Trigonal NbWCr6P8 from first principles

NbWCr6P8 was derived from NbWMo6P8 (P3m1; itself made from MoP by substitution) by replacing Mo by Cr.

Method
The geometry is from PBEsol (VASP, 500 eV cutoff) under symmetry constraints. Values from the machine-learned potential PET-OMat-S follow a separate relaxation.

Computing times, on virtual CPUs of a shared server
Method | k-points | One run
PBEsol (VASP) | 12×12×1 | 6 min on 4 CPUs
PET-OMat-S | n/a | under 1 s on 1 CPU
One run is the wall time to compute the 16-atom cell from scratch, at fixed geometry with those k-points, plus any analysis of its bands, orbitals and charges, which differs between methods.

The density of states is a broadened average over interpolated bands, and can be 20% or more from the value at the Fermi level itself. The properties listed below are for a state with no moment on Cr. The formation energy's elemental references include orthorhombic P.

Properties
Property | PBEsol | PET-OMat-S
Formation energy (eV/atom) | −0.631 | −0.538
Volume per atom (Å³) | 12.66 | 13.05
Bulk modulus (GPa) | n/a | 189
Density of states within 0.4 eV of E_F (states/eV per atom) | 0.57 | n/a

It has no band gap in PBEsol, and the states at the Fermi level are mainly Cr d.

Stability
At 0 K, PET-OMat-S finds no imaginary vibration in a supercell of 64 atoms.

Structure
The crystal is trigonal (P3m1). Its primitive cell in fractional coordinates:
a, b, c = 3.102, 3.102, 24.309 Å; α, β, γ = 90°, 90°, 120°
P 0.6667 0.3333 0.9389
P 0.6667 0.3333 0.8189
P 0.6667 0.3333 0.6989
P 0.6667 0.3333 0.5627
P 0.6667 0.3333 0.4432
P 0.6667 0.3333 0.2991
P 0.6667 0.3333 0.1791
P 0.6667 0.3333 0.0591
Nb 0 0 0.3714
Cr 0 0 0.999
Cr 0 0 0.8785
Cr 0 0 0.7581
Cr 0 0 0.5033
Cr 0 0 0.2397
Cr 0 0 0.1195
W 0 0 0.6306